Relaxed structures: Co2NiSi6

One point defect at a time was put into Co2NiSi6: Ni vacancy; H interstitial; O interstitial. The perfect cell has 36 atoms. Its lattice was held, and the atoms relaxed.

Co2NiSi6 (C2/m), relaxed in PBE:
{"group": "C2/m", "cell": {"a": 5.372, "b": 5.372, "c": 8.504, "beta": 108.41}, "sites": [["Co", "4i", 0.1658, 0, 0.3316], ["Ni", "2b", 0, 0.5, 0], ["Si", "4h", 0, 0.2503, 0.5], ["Si", "8j", 0.1648, 0.2498, 0.8295]]}

A neutral Ni vacancy in Co2NiSi6 (C2/m), 36-atom cell, relaxed in PBE:
{"group": "C2/m", "cell": {"a": 10.744, "b": 10.744, "c": 8.504, "beta": 108.41}, "sites": [["Co", "4i", 0.1654, 0, 0.6743], ["Co", "4i", 0.169, 0.5, 0.6662], ["Co", "8j", 0.0824, 0.247, 0.3285], ["Ni", "2b", 0, 0.5, 0], ["Ni", "4e", 0.25, 0.25, 0], ["Si", "4h", 0, 0.1243, 0.5], ["Si", "4h", 0, 0.3727, 0.5], ["Si", "8j", 0.0804, 0.1216, 0.8382], ["Si", "8j", 0.0822, 0.3755, 0.8276], ["Si", "8j", 0.1628, 0.1209, 0.163], ["Si", "8j", 0.1677, 0.3746, 0.1712], ["Si", "8j", 0.2495, 0.1253, 0.5037]]}

A neutral H interstitial in Co2NiSi6 (C2/m), 36-atom cell, relaxed in PBE:
37
Lattice="-5.3721 0 -5.3721 5.3721 0 -5.3721 2.686 -8.069 0" pbc="T T T"
Si 1.417 -4.052 -9.467
Si 1.332 -6.721 -9.387
Si 1.34 -1.414 -9.409
Co 0.003 -5.324 -8.058
H -0.001 -3.856 -8.058
Co 2.699 -2.704 -8.058
Ni -0.022 -0.051 -8.058
Si 4.025 -6.756 -6.715
Si -1.329 -6.716 -6.724
Si 1.332 -6.721 -6.729
Si 4.04 -4.089 -6.732
Si -1.347 -1.439 -6.715
Si 1.34 -1.414 -6.707
Si 4.039 -1.402 -6.715
Si -1.411 -4.064 -6.641
Si 1.417 -4.052 -6.649
Co -2.687 -5.461 -5.366
Co 2.686 -5.461 -5.378
Co 0 -2.731 -5.358
Co 5.372 -2.731 -5.386
Ni -2.686 -0.042 -5.395
Ni 2.686 -0.042 -5.349
Si 3.961 -4.064 -4.103
Si -1.347 -6.756 -4.029
Si 1.343 -6.752 -4.034
Si 4.043 -6.716 -4.02
Si -1.333 -4.089 -4.012
Si 1.328 -4.099 -4.018
Si -1.333 -1.402 -4.029
Si 1.341 -1.428 -4.023
Si 4.025 -1.439 -4.029
Co -0.004 -5.467 -2.686
Co 2.673 -2.741 -2.686
Ni 0.024 -0.025 -2.686
Si 1.328 -4.099 -1.354
Si 1.343 -6.752 -1.338
Si 1.341 -1.428 -1.349

A neutral O interstitial in Co2NiSi6 (C2/m), 36-atom cell, relaxed in PBE:
37
Lattice="-5.3721 0 -5.3721 5.3721 0 -5.3721 2.686 -8.069 0" pbc="T T T"
Si 1.391 -6.762 -9.421
Si 1.402 -4.089 -9.423
Si 1.373 -1.422 -9.395
Co 0.12 -5.521 -8.058
O -1.27 -4.062 -8.058
Co 2.704 -2.718 -8.058
Ni 0.041 -0.042 -8.058
Si 4.064 -4.076 -6.798
Si -1.289 -6.776 -6.693
Si 1.391 -6.762 -6.695
Si 4.072 -6.739 -6.731
Si 1.402 -4.089 -6.693
Si -1.321 -1.362 -6.69
Si 1.373 -1.422 -6.721
Si 4.057 -1.406 -6.735
Si -1.332 -4.047 -6.394
Co -2.639 -5.445 -5.372
Co 2.733 -5.445 -5.372
Co 0.025 -2.701 -5.364
Co 5.397 -2.701 -5.38
Ni 2.722 -0.039 -5.413
Ni -2.65 -0.039 -5.331
Si 4.04 -4.047 -4.35
Si 4.083 -6.776 -4.052
Si 4.051 -1.362 -4.055
Si -1.3 -6.739 -4.013
Si 1.385 -6.727 -4.021
Si 1.355 -4.059 -4.043
Si -1.315 -1.406 -4.009
Si 1.37 -1.381 -4.047
Si -1.308 -4.076 -3.946
Co 0.052 -5.431 -2.686
Co 2.651 -2.629 -2.686
Ni 0.035 -0.035 -2.686
Si 1.385 -6.727 -1.351
Si 1.355 -4.059 -1.329
Si 1.37 -1.381 -1.325
